Relaxed structures: Mo3S2Se3Te

In Mo3S2Se3Te, every Mo atom was replaced by V or Hf. Each began in the structure of Mo3S2Se3Te, and the atoms and the lattice relaxed within its symmetry.

V3S2Se3Te (Cm), spin-polarized, relaxed in rVV10:
{"group": "Cm", "cell": {"a": 17.455, "b": 3.366, "c": 6.65, "beta": 106.27}, "sites": [["S", "2a", 0.0887, 0, 0.7765], ["S", "2a", 0.2517, 0.5, 0.7674], ["Se", "2a", 0.3062, 0.5, 0.2485], ["Se", "2a", 0.4156, 0, 0.7329], ["Se", "2a", 0.4679, 0, 0.2354], ["Te", "2a", 0.1415, 0, 0.2865], ["V", "2a", 0.0535, 0.5, 0.9827], ["V", "2a", 0.2232, 0, 0.9899], ["V", "2a", 0.3852, 0.5, 0.9832]]}

Hf3S2Se3Te (Cm), relaxed in r2SCAN+D3(BJ):
{"group": "Cm", "cell": {"a": 18.928, "b": 3.649, "c": 6.918, "beta": 107.93}, "sites": [["Hf", "2a", 0.1129, 0, 0.0053], ["Hf", "2a", 0.2767, 0.5, 0.0068], ["Hf", "2a", 0.4478, 0, 0.0266], ["S", "2a", 0.249, 0, 0.233], ["S", "2a", 0.4127, 0.5, 0.234], ["Se", "2a", 0.0293, 0.5, 0.7598], ["Se", "2a", 0.0867, 0.5, 0.2654], ["Se", "2a", 0.1925, 0, 0.7467], ["Te", "2a", 0.3587, 0.5, 0.7194]]}

Hf3S2Se3Te (Cm), relaxed in rVV10:
{"group": "Cm", "cell": {"a": 19.157, "b": 3.69, "c": 6.898, "beta": 108.27}, "sites": [["Hf", "2a", 0.0513, 0.5, 0.9654], ["Hf", "2a", 0.2228, 0, 0.9884], ["Hf", "2a", 0.3882, 0.5, 0.0045], ["S", "2a", 0.0864, 0, 0.7567], ["S", "2a", 0.2509, 0.5, 0.7637], ["Se", "2a", 0.3077, 0.5, 0.2603], ["Se", "2a", 0.4118, 0, 0.7321], ["Se", "2a", 0.4729, 0, 0.2496], ["Te", "2a", 0.1416, 0, 0.2822]]}

Hf3S2Se3Te (Cm), held on the lattice of Mo3S2Se3Te, relaxed in r2SCAN+D3(BJ):
{"group": "Cm", "cell": {"a": 17.084, "b": 3.297, "c": 6.789, "beta": 106.06}, "sites": [["Hf", "2a", 0.0512, 0.5, 0.9672], ["Hf", "2a", 0.2221, 0, 0.9947], ["Hf", "2a", 0.3877, 0.5, 0.9936], ["S", "2a", 0.0855, 0, 0.7418], ["S", "2a", 0.2495, 0.5, 0.753], ["Se", "2a", 0.3087, 0.5, 0.2705], ["Se", "2a", 0.4119, 0, 0.7146], ["Se", "2a", 0.473, 0, 0.2581], ["Te", "2a", 0.144, 0, 0.3095]]}

Hf3S2Se3Te (Cm), held on the lattice of Mo3S2Se3Te, relaxed in rVV10:
{"group": "Cm", "cell": {"a": 17.36, "b": 3.352, "c": 6.832, "beta": 106.15}, "sites": [["Hf", "2a", 0.0514, 0.5, 0.9675], ["Hf", "2a", 0.2219, 0, 0.9899], ["Hf", "2a", 0.3882, 0.5, 0.9945], ["S", "2a", 0.085, 0, 0.7392], ["S", "2a", 0.25, 0.5, 0.7495], ["Se", "2a", 0.3078, 0.5, 0.273], ["Se", "2a", 0.4118, 0, 0.7121], ["Se", "2a", 0.4734, 0, 0.2645], ["Te", "2a", 0.1442, 0, 0.3127]]}
